Relaxed structures: La2O3

In strained La2O3, one O atom in 15 (12-fold site) was replaced by N, F or Cl. All runs used one cell of 25 atoms, in which the atoms and the lattice normal to the strained plane relaxed.

La2O3 (C2/m), under -4.5% of biaxial strain in the (11-20) plane, relaxed in PBEsol:
{"group": "C2/m", "cell": {"a": 6.459, "b": 4.1, "c": 5.764, "beta": 90.0}, "sites": [["La", "4i", 0.1761, 0.5, 0.2413], ["O", "2a", 0, 0, 0], ["O", "4i", 0.1725, 0.5, 0.6513]]}

N substituting for O (12-fold site) in La2O3 (C2/m), under -4.5% of biaxial strain in the (11-20) plane, 1 in 15, spin-polarized, relaxed in PBEsol:
{"group": "P-1", "cell": {"a": 6.924, "b": 6.983, "c": 8.657, "alpha": 69.84, "beta": 78.1, "gamma": 87.17}, "sites": [["La", "2i", 0.0451, 0.9855, 0.7065], ["La", "2i", 0.1484, 0.6078, 0.0964], ["La", "2i", 0.2501, 0.5788, 0.5113], ["La", "2i", 0.3535, 0.2198, 0.8908], ["La", "2i", 0.4556, 0.1794, 0.3105], ["N", "1a", 0, 0, 0], ["O", "2i", 0.0092, 0.663, 0.3467], ["O", "2i", 0.1918, 0.5926, 0.8042], ["O", "2i", 0.2005, 0.9321, 0.4583], ["O", "2i", 0.2144, 0.2597, 0.1473], ["O", "2i", 0.3932, 0.8667, 0.9453], ["O", "2i", 0.3961, 0.2002, 0.6012], ["O", "2i", 0.3982, 0.5299, 0.2596]]}

Cl substituting for O (12-fold site) in La2O3 (C2/m), under -4.5% of biaxial strain in the (11-20) plane, 1 in 15, relaxed in PBEsol:
{"group": "P-1", "cell": {"a": 6.964, "b": 7.051, "c": 8.657, "alpha": 70.3, "beta": 78.25, "gamma": 86.06}, "sites": [["Cl", "1a", 0, 0, 0], ["La", "2i", 0.0417, 0.9938, 0.6848], ["La", "2i", 0.1608, 0.5813, 0.1013], ["La", "2i", 0.2423, 0.5563, 0.5239], ["La", "2i", 0.3707, 0.2223, 0.8869], ["La", "2i", 0.461, 0.1691, 0.3134], ["O", "2i", 0.0223, 0.6671, 0.3384], ["O", "2i", 0.1772, 0.5727, 0.8155], ["O", "2i", 0.2167, 0.2363, 0.151], ["O", "2i", 0.2209, 0.9129, 0.4632], ["O", "2i", 0.3705, 0.1836, 0.6119], ["O", "2i", 0.392, 0.8572, 0.9507], ["O", "2i", 0.4097, 0.5171, 0.2707]]}
